Relaxed structures: Nb3MoN3

In Nb3MoN3, every Mo atom was replaced by Ti or Cr. Each began in the structure of Nb3MoN3, and the atoms and the lattice relaxed within its symmetry.

Nb3MoN3 (Immm), relaxed in PBEsol (VASP):
{"group": "Immm", "cell": {"a": 4.336, "b": 4.337, "c": 8.47}, "sites": [["Mo", "2b", 0, 0.5, 0.5], ["N", "2a", 0, 0, 0], ["N", "4j", 0, 0.5, 0.2515], ["Nb", "2d", 0, 0.5, 0], ["Nb", "4i", 0, 0, 0.2557]]}

Nb3MoN3 (Immm), relaxed in LDA (our DFT code):
{"group": "Immm", "cell": {"a": 4.312, "b": 4.315, "c": 8.426}, "sites": [["Mo", "2b", 0, 0.5, 0.5], ["N", "2a", 0, 0, 0], ["N", "4j", 0, 0.5, 0.2517], ["Nb", "2d", 0, 0.5, 0], ["Nb", "4i", 0, 0, 0.2556]]}

Nb3MoN3 (Immm), relaxed in r2SCAN+rVV10 (our DFT code):
{"group": "Immm", "cell": {"a": 4.36, "b": 4.364, "c": 8.493}, "sites": [["Mo", "2d", 0, 0.5, 0], ["N", "2a", 0, 0, 0], ["N", "4j", 0, 0.5, 0.2487], ["Nb", "2b", 0, 0.5, 0.5], ["Nb", "4i", 0, 0, 0.2601]]}

Nb3TiN3 (Immm), relaxed in PBEsol (VASP):
{"group": "Immm", "cell": {"a": 4.324, "b": 4.35, "c": 8.483}, "sites": [["N", "2a", 0, 0, 0], ["N", "4j", 0, 0.5, 0.2557], ["Nb", "2d", 0, 0.5, 0], ["Nb", "4i", 0, 0, 0.2501], ["Ti", "2b", 0, 0.5, 0.5]]}

Nb3TiN3 (Immm), relaxed in LDA (our DFT code):
{"group": "Immm", "cell": {"a": 4.298, "b": 4.327, "c": 8.433}, "sites": [["N", "2a", 0, 0, 0], ["N", "4j", 0, 0.5, 0.256], ["Nb", "2d", 0, 0.5, 0], ["Nb", "4i", 0, 0, 0.25], ["Ti", "2b", 0, 0.5, 0.5]]}

Nb3TiN3 (Immm), relaxed in r2SCAN+rVV10 (our DFT code):
{"group": "Immm", "cell": {"a": 4.352, "b": 4.384, "c": 8.471}, "sites": [["N", "2a", 0, 0, 0], ["N", "4j", 0, 0.5, 0.2566], ["Nb", "2d", 0, 0.5, 0], ["Nb", "4i", 0, 0, 0.2567], ["Ti", "2b", 0, 0.5, 0.5]]}

Nb3CrN3 (Immm), spin-polarized, relaxed in PBEsol (VASP):
{"group": "Immm", "cell": {"a": 4.304, "b": 4.305, "c": 8.244}, "sites": [["Cr", "2b", 0, 0.5, 0.5], ["N", "2a", 0, 0, 0], ["N", "4j", 0, 0.5, 0.2603], ["Nb", "2d", 0, 0.5, 0], ["Nb", "4i", 0, 0, 0.2599]]}

Nb3CrN3 (Immm), spin-polarized, relaxed in LDA (our DFT code):
{"group": "Immm", "cell": {"a": 4.273, "b": 4.286, "c": 8.186}, "sites": [["Cr", "2b", 0, 0.5, 0.5], ["N", "2a", 0, 0, 0], ["N", "4j", 0, 0.5, 0.2606], ["Nb", "2d", 0, 0.5, 0], ["Nb", "4i", 0, 0, 0.2589]]}

Nb3CrN3 (Immm), spin-polarized, relaxed in r2SCAN+rVV10 (our DFT code):
{"group": "Immm", "cell": {"a": 4.337, "b": 4.349, "c": 8.324}, "sites": [["Cr", "2d", 0, 0.5, 0], ["N", "2a", 0, 0, 0], ["N", "4j", 0, 0.5, 0.2395], ["Nb", "2b", 0, 0.5, 0.5], ["Nb", "4i", 0, 0, 0.268]]}
